Relaxed structures: CsPbBr3

In CsPbBr3, one Pb atom in 6 was replaced by Ga or Bi. All runs used one cell of 30 atoms, in which the atoms and the lattice relaxed.

CsPbBr3 (R-3c), relaxed in r2SCAN (VASP):
{"group": "R-3c", "cell": {"a": 8.445, "c": 19.899}, "sites": [["Br", "18e", 0, 0.4372, 0.25], ["Cs", "6a", 0, 0, 0.25], ["Pb", "6b", 0, 0, 0]]}

CsPbBr3 (R-3c), relaxed in SOGGA11 (VASP):
{"group": "R-3c", "cell": {"a": 8.898, "c": 21.788}, "sites": [["Br", "18e", 0, 0.4858, 0.25], ["Cs", "6a", 0, 0, 0.25], ["Pb", "6b", 0, 0, 0]]}

CsPbBr3 (R-3c), relaxed in LDA (SIESTA) (doubtful: it relaxed to a cell whose proportions differ from the given one's by over 8%):
{"group": "R-3c", "cell": {"a": 8.326, "c": 18.072}, "sites": [["Br", "18e", 0, 0.4144, 0.25], ["Cs", "6a", 0, 0, 0.25], ["Pb", "6b", 0, 0, 0]]}

Ga substituting for Pb in CsPbBr3 (R-3c), 1 in 6, spin-polarized, relaxed in r2SCAN (VASP):
{"group": "P-3", "cell": {"a": 8.301, "c": 19.849}, "sites": [["Br", "6g", 0.0056, 0.4517, 0.7557], ["Br", "6g", 0.1108, 0.3341, 0.4146], ["Br", "6g", 0.1112, 0.8007, 0.9223], ["Cs", "2c", 0, 0, 0.242], ["Cs", "2d", "1/3", "2/3", 0.0824], ["Cs", "2d", "1/3", "2/3", 0.5874], ["Ga", "1a", 0, 0, 0], ["Pb", "1b", 0, 0, 0.5], ["Pb", "2d", "1/3", "2/3", 0.3289], ["Pb", "2d", "1/3", "2/3", 0.845]]}

Ga substituting for Pb in CsPbBr3 (R-3c), 1 in 6, spin-polarized, relaxed in PBEsol (VASP):
{"group": "P-3", "cell": {"a": 8.214, "c": 19.549}, "sites": [["Br", "6g", 0.0061, 0.4472, 0.7556], ["Br", "6g", 0.1061, 0.7961, 0.9218], ["Br", "6g", 0.1066, 0.335, 0.4149], ["Cs", "2c", 0, 0, 0.2406], ["Cs", "2d", "1/3", "2/3", 0.084], ["Cs", "2d", "1/3", "2/3", 0.5882], ["Ga", "1a", 0, 0, 0], ["Pb", "1b", 0, 0, 0.5], ["Pb", "2d", "1/3", "2/3", 0.329], ["Pb", "2d", "1/3", "2/3", 0.8455]]}

Ga substituting for Pb in CsPbBr3 (R-3c), 1 in 6, spin-polarized, relaxed in LDA (SIESTA):
{"group": "P-3", "cell": {"a": 8.166, "c": 18.232}, "sites": [["Br", "6g", 0.0152, 0.5808, 0.2468], ["Br", "6g", 0.0779, 0.3012, 0.0814], ["Br", "6g", 0.0941, 0.7548, 0.5838], ["Cs", "2c", 0, 0, 0.2474], ["Cs", "2d", "1/3", "2/3", 0.4135], ["Cs", "2d", "1/3", "2/3", 0.9133], ["Ga", "1a", 0, 0, 0], ["Pb", "1b", 0, 0, 0.5], ["Pb", "2d", "1/3", "2/3", 0.1505], ["Pb", "2d", "1/3", "2/3", 0.6734]]}

Bi substituting for Pb in CsPbBr3 (R-3c), 1 in 6, spin-polarized, relaxed in r2SCAN (VASP):
{"group": "P-3", "cell": {"a": 8.408, "c": 20.096}, "sites": [["Bi", "1a", 0, 0, 0], ["Br", "6g", 0.0003, 0.4431, 0.7511], ["Br", "6g", 0.1063, 0.7736, 0.5837], ["Br", "6g", 0.1101, 0.3251, 0.0831], ["Cs", "2c", 0, 0, 0.255], ["Cs", "2d", "1/3", "2/3", 0.418], ["Cs", "2d", "1/3", "2/3", 0.9097], ["Pb", "1b", 0, 0, 0.5], ["Pb", "2d", "1/3", "2/3", 0.1661], ["Pb", "2d", "1/3", "2/3", 0.6668]]}

Bi substituting for Pb in CsPbBr3 (R-3c), 1 in 6, spin-polarized, relaxed in PBEsol (VASP):
{"group": "P-3", "cell": {"a": 8.312, "c": 19.842}, "sites": [["Bi", "1a", 0, 0, 0], ["Br", "6g", 0.0009, 0.5611, 0.2484], ["Br", "6g", 0.1025, 0.3327, 0.4162], ["Br", "6g", 0.105, 0.7807, 0.9166], ["Cs", "2c", 0, 0, 0.2569], ["Cs", "2d", "1/3", "2/3", 0.0939], ["Cs", "2d", "1/3", "2/3", 0.5802], ["Pb", "1b", 0, 0, 0.5], ["Pb", "2d", "1/3", "2/3", 0.3329], ["Pb", "2d", "1/3", "2/3", 0.8344]]}

Bi substituting for Pb in CsPbBr3 (R-3c), 1 in 6, spin-polarized, relaxed in LDA (SIESTA) (doubtful: it relaxed to a cell whose proportions differ from the given one's by over 8%):
{"group": "P-3", "cell": {"a": 8.406, "c": 17.495}, "sites": [["Bi", "1a", 0, 0, 0], ["Br", "6g", 0.0058, 0.4145, 0.7547], ["Br", "6g", 0.0753, 0.7452, 0.5856], ["Br", "6g", 0.0832, 0.3452, 0.074], ["Cs", "2c", 0, 0, 0.2436], ["Cs", "2d", "1/3", "2/3", 0.4161], ["Cs", "2d", "1/3", "2/3", 0.9142], ["Pb", "1b", 0, 0, 0.5], ["Pb", "2d", "1/3", "2/3", 0.165], ["Pb", "2d", "1/3", "2/3", 0.667]]}
